Computed properties of La2Y6Ag3Au (I4mm)

This crystal was modelled from LaY3Ag2 (P4/mmm) by replacing 25% of the Ag by Au in an ordered pattern.

The DFT code relaxed the cell in PBEsol, with the DFT code's soft PAW datasets, plane waves to 420 eV, Gaussian smearing of 0.1 eV. A copy was also relaxed with the machine-learned potential MACE-MPA-0 and r2SCAN.

Computing times, on virtual CPUs of a shared AMD EPYC server
Method | k-points | One run
PBEsol | 7×7×7 | 2 min on 1 CPU
r2SCAN | 7×7×7 | 3 min on 1 CPU
MACE-MPA-0 | n/a | under 1 s on 1 CPU
One run is the wall time to compute the 12-atom cell from scratch, at fixed geometry with those k-points, plus any analysis of its bands, orbitals and charges, which differs between methods.

The density of states is a broadened average over interpolated bands, and can be 20% or more from the value at the Fermi level itself.

Property | Method and value
Formation energy (eV/atom) | PBEsol gives −0.304, MACE-MPA-0 gives −0.302, r2SCAN gives −0.312
Volume per atom (Å³) | PBEsol gives 26.14, MACE-MPA-0 gives 27.70, r2SCAN gives 27.69
Bulk modulus (GPa) | PBEsol gives 52
Density of states within 0.4 eV of E_F (states/eV per atom) | PBEsol gives 1.08, r2SCAN gives 1.02
Shear modulus (GPa) | PBEsol gives 27
Debye temperature from elasticity (K) | PBEsol gives 219

It has no band gap in PBEsol.

At 0 K, r2SCAN finds it unstable, with imaginary vibration at the zone centre (down to 29i cm⁻¹).

The crystal is tetragonal (I4mm). Its primitive cell in POSCAR format:
La2Y6Ag3Au
1.0
0 0 -5.0539
-5.0539 0 0
2.527 12.2799 2.527
Y Au Ag La
6 1 3 2
Direct
0.2489 0.7489 0.4978
0.7489 0.2489 0.4978
0.1058 0.6058 0.2116
0.6058 0.1058 0.2116
0.3952 0.8952 0.7903
0.8952 0.3952 0.7903
0.1764 0.1764 0.3527
0.6766 0.6766 0.3533
0.3238 0.3238 0.6477
0.8229 0.8229 0.6459
0 0 0.0001
0.5004 0.5004 0.0008